Relaxed structures: Pb4SnSe3Te2

Biaxial strain was applied to Pb4SnSe3Te2 in the (11-20) plane. Positive strain is tensile. The atoms and the rest of the lattice relaxed, so that the only stress is the imposed one.

Pb4SnSe3Te2 (R3m), relaxed in r2SCAN (VASP):
{"group": "R3m", "cell": {"a": 4.448, "c": 54.456}, "sites": [["Pb", "3a", 0, 0, 0.2052], ["Pb", "3a", 0, 0, 0.3938], ["Pb", "3a", 0, 0, 0.6025], ["Pb", "3a", 0, 0, 0.7995], ["Se", "3a", 0, 0, 0.3016], ["Se", "3a", 0, 0, 0.6956], ["Se", "3a", 0, 0, 0.904], ["Sn", "3a", 0, 0, 0.9982], ["Te", "3a", 0, 0, 0.097], ["Te", "3a", 0, 0, 0.5026]]}

Pb4SnSe3Te2 (R3m), relaxed in PBEsol (VASP):
{"group": "R3m", "cell": {"a": 4.389, "c": 53.759}, "sites": [["Pb", "3a", 0, 0, 0.2004], ["Pb", "3a", 0, 0, 0.3974], ["Pb", "3a", 0, 0, 0.6062], ["Pb", "3a", 0, 0, 0.7946], ["Se", "3a", 0, 0, 0.096], ["Se", "3a", 0, 0, 0.3046], ["Se", "3a", 0, 0, 0.6984], ["Sn", "3a", 0, 0, 0.0017], ["Te", "3a", 0, 0, 0.4975], ["Te", "3a", 0, 0, 0.9031]]}

Pb4SnSe3Te2 (R3m), -1.5% biaxial strain in the (11-20) plane, relaxed in r2SCAN (VASP):
{"group": "Cm", "cell": {"a": 7.587, "b": 4.496, "c": 18.062, "beta": 98.05}, "sites": [["Pb", "2a", 0.1042, 0.5, 0.8186], ["Pb", "2a", 0.2004, 0, 0.6012], ["Pb", "2a", 0.2967, 0.5, 0.3839], ["Pb", "2a", 0.3982, 0, 0.1922], ["Se", "2a", 0.0969, 0, 0.288], ["Se", "2a", 0.1987, 0.5, 0.0952], ["Se", "2a", 0.3036, 0, 0.9138], ["Sn", "2a", 0.0007, 0, 0.0052], ["Te", "2a", 0.4024, 0.5, 0.7094], ["Te", "2a", 0.4981, 0, 0.4924]]}

Pb4SnSe3Te2 (R3m), -1.5% biaxial strain in the (11-20) plane, relaxed in PBEsol (VASP):
{"group": "Cm", "cell": {"a": 7.487, "b": 4.437, "c": 17.831, "beta": 98.05}, "sites": [["Pb", "2a", 0.1049, 0.5, 0.819], ["Pb", "2a", 0.2005, 0, 0.6012], ["Pb", "2a", 0.296, 0.5, 0.3835], ["Pb", "2a", 0.3979, 0, 0.192], ["Se", "2a", 0.0967, 0, 0.2879], ["Se", "2a", 0.1985, 0.5, 0.095], ["Se", "2a", 0.3038, 0, 0.9142], ["Sn", "2a", 0.0012, 0, 0.0053], ["Te", "2a", 0.4026, 0.5, 0.7096], ["Te", "2a", 0.4979, 0, 0.4923]]}

Pb4SnSe3Te2 (R3m), -0.75% biaxial strain in the (11-20) plane, relaxed in r2SCAN (VASP):
{"group": "Cm", "cell": {"a": 7.645, "b": 4.472, "c": 18.199, "beta": 98.05}, "sites": [["Pb", "2a", 0.105, 0.5, 0.8185], ["Pb", "2a", 0.2005, 0, 0.6013], ["Pb", "2a", 0.2958, 0.5, 0.3841], ["Pb", "2a", 0.3978, 0, 0.1924], ["Se", "2a", 0.0965, 0, 0.2881], ["Se", "2a", 0.1986, 0.5, 0.0952], ["Se", "2a", 0.3041, 0, 0.9136], ["Sn", "2a", 0.001, 0, 0.0052], ["Te", "2a", 0.4028, 0.5, 0.7092], ["Te", "2a", 0.4978, 0, 0.4924]]}

Pb4SnSe3Te2 (R3m), -0.75% biaxial strain in the (11-20) plane, relaxed in PBEsol (VASP):
{"group": "Cm", "cell": {"a": 7.544, "b": 4.413, "c": 17.966, "beta": 98.05}, "sites": [["Pb", "2a", 0.1055, 0.5, 0.8188], ["Pb", "2a", 0.2005, 0, 0.6012], ["Pb", "2a", 0.2954, 0.5, 0.3837], ["Pb", "2a", 0.3977, 0, 0.1921], ["Se", "2a", 0.0964, 0, 0.288], ["Se", "2a", 0.1984, 0.5, 0.0951], ["Se", "2a", 0.3042, 0, 0.914], ["Sn", "2a", 0.0013, 0, 0.0052], ["Te", "2a", 0.4029, 0.5, 0.7095], ["Te", "2a", 0.4978, 0, 0.4924]]}

Pb4SnSe3Te2 (R3m), +0.75% biaxial strain in the (11-20) plane, relaxed in r2SCAN (VASP) (doubtful: the cells may differ in a second way, such as a distortion that only some of them made, so their differences needn't come from the stated change):
{"group": "Cm", "cell": {"a": 7.761, "b": 4.435, "c": 18.474, "beta": 98.05}, "sites": [["Pb", "2a", 0.1163, 0.5, 0.807], ["Pb", "2a", 0.2097, 0, 0.6154], ["Pb", "2a", 0.3007, 0.5, 0.399], ["Pb", "2a", 0.4008, 0, 0.1824], ["Se", "2a", 0.1832, 0.5, 0.0874], ["Se", "2a", 0.2912, 0, 0.904], ["Se", "2a", 0.3935, 0.5, 0.7111], ["Sn", "2a", 0.0256, 0, 0.995], ["Te", "2a", 0.0863, 0, 0.2914], ["Te", "2a", 0.4928, 0, 0.5073]]}

Pb4SnSe3Te2 (R3m), +1.5% biaxial strain in the (11-20) plane, relaxed in r2SCAN (VASP) (doubtful: the cells may differ in a second way, such as a distortion that only some of them made, so their differences needn't come from the stated change):
{"group": "Cm", "cell": {"a": 7.819, "b": 4.414, "c": 18.612, "beta": 98.05}, "sites": [["Pb", "2a", 0.1187, 0.5, 0.8066], ["Pb", "2a", 0.2123, 0, 0.615], ["Pb", "2a", 0.3019, 0.5, 0.3989], ["Pb", "2a", 0.4017, 0, 0.1827], ["Se", "2a", 0.1805, 0.5, 0.0879], ["Se", "2a", 0.289, 0, 0.904], ["Se", "2a", 0.3917, 0.5, 0.711], ["Sn", "2a", 0.0288, 0, 0.9949], ["Te", "2a", 0.084, 0, 0.2918], ["Te", "2a", 0.4913, 0, 0.5073]]}

Pb4SnSe3Te2 (R3m), +1.5% biaxial strain in the (11-20) plane, relaxed in PBEsol (VASP):
{"group": "Cm", "cell": {"a": 7.715, "b": 4.342, "c": 18.374, "beta": 98.05}, "sites": [["Pb", "2a", 0.1038, 0.5, 0.8072], ["Pb", "2a", 0.2075, 0, 0.6155], ["Pb", "2a", 0.2998, 0.5, 0.3985], ["Pb", "2a", 0.3923, 0, 0.1815], ["Se", "2a", 0.194, 0.5, 0.0868], ["Se", "2a", 0.3013, 0, 0.9051], ["Se", "2a", 0.4043, 0.5, 0.712], ["Sn", "2a", 0.4983, 0.5, 0.9946], ["Te", "2a", 0.0028, 0.5, 0.5077], ["Te", "2a", 0.0959, 0, 0.2911]]}

Pb4SnSe3Te2 (R3m), +1.5% biaxial strain in the (11-20) plane, other dimensions held, relaxed in r2SCAN (VASP) (doubtful: the cells may differ in a second way, such as a distortion that only some of them made, so their differences needn't come from the stated change):
{"group": "Cm", "cell": {"a": 7.819, "b": 4.447, "c": 18.612, "beta": 98.05}, "sites": [["Pb", "2a", 0.1188, 0.5, 0.8071], ["Pb", "2a", 0.2119, 0, 0.6154], ["Pb", "2a", 0.3022, 0.5, 0.3994], ["Pb", "2a", 0.4031, 0, 0.1832], ["Se", "2a", 0.1807, 0.5, 0.0874], ["Se", "2a", 0.288, 0, 0.9033], ["Se", "2a", 0.3903, 0.5, 0.7104], ["Sn", "2a", 0.0302, 0, 0.9955], ["Te", "2a", 0.0841, 0, 0.2914], ["Te", "2a", 0.4906, 0, 0.5069]]}
